Computed properties of Li6AsP (P-3m1)

Li6AsP was derived from Li3P (P63/mmc) by making a 2 + 2 superlattice of P and As (0001) planes.

Structure relaxed by PBEsol in the program VASP. Also run on that structure: the hybrid HSE06 (VASP). Relaxed separately: the machine-learned potential PET-OMat-S and r2SCAN (VASP).

Computing times, on virtual CPUs of a shared Intel Xeon server
Method | k-points | One run
PBEsol (VASP) | 7×7×2 | 89 s on 1 CPU
r2SCAN (VASP) | 7×7×2 | 4.5 min on 1 CPU
MVS (VASP) | 7×7×2 | 22 min on 1 CPU
HSE06 (VASP) | 4×4×1 | 6.4 min on 1 CPU
PET-OMat-S | n/a | under 1 s on 1 CPU
One run is the wall time to compute the 16-atom cell from scratch, at fixed geometry with those k-points, plus any analysis of its bands, orbitals and charges, which differs between methods.

The formation energy's elemental references include orthorhombic P.

The crystal is trigonal (P-3m1). Its primitive cell in extended XYZ format, in Å:
16
Lattice="4.2666 0 0 -2.1333 3.695 0 0 0 15.2371" pbc="T T T"
Li 0 0 1.881
Li 0 0 9.545
Li 0 0 5.737
Li 0 0 13.311
Li 0 2.463 4.474
Li 0 2.463 12.048
Li 2.133 1.232 3.145
Li 2.133 1.232 10.807
Li 2.133 1.232 0.585
Li 2.133 1.232 8.319
Li 0 2.463 7.034
Li 0 2.463 14.537
As 0 2.463 1.879
As 2.133 1.232 5.74
P 0 2.463 9.548
P 2.133 1.232 13.307

At 0 K, PBEsol finds a vibration that is very soft or unstable, though PBEsol in the program GPAW finds no imaginary vibration at the zone centre.

Property | PBEsol | HSE06 | PET-OMat-S | r2SCAN
Band gap (eV) | 0.50 | 1.15 | n/a | 0.97
Formation energy (eV/atom) | −0.709 | n/a | −0.717 | −0.832
Volume per atom (Å³) | 15.01 | n/a | 15.34 | 15.19
Mean static permittivity | 11.8 | n/a | n/a | n/a
Bulk modulus (GPa) | 39 | n/a | 37 | n/a
Harmonic-mean electron mass (m_e) | 0.282 | n/a | n/a | 0.301

In PBEsol the gap is indirect; the valence edge is mainly As p; the conduction edge is mainly Li p.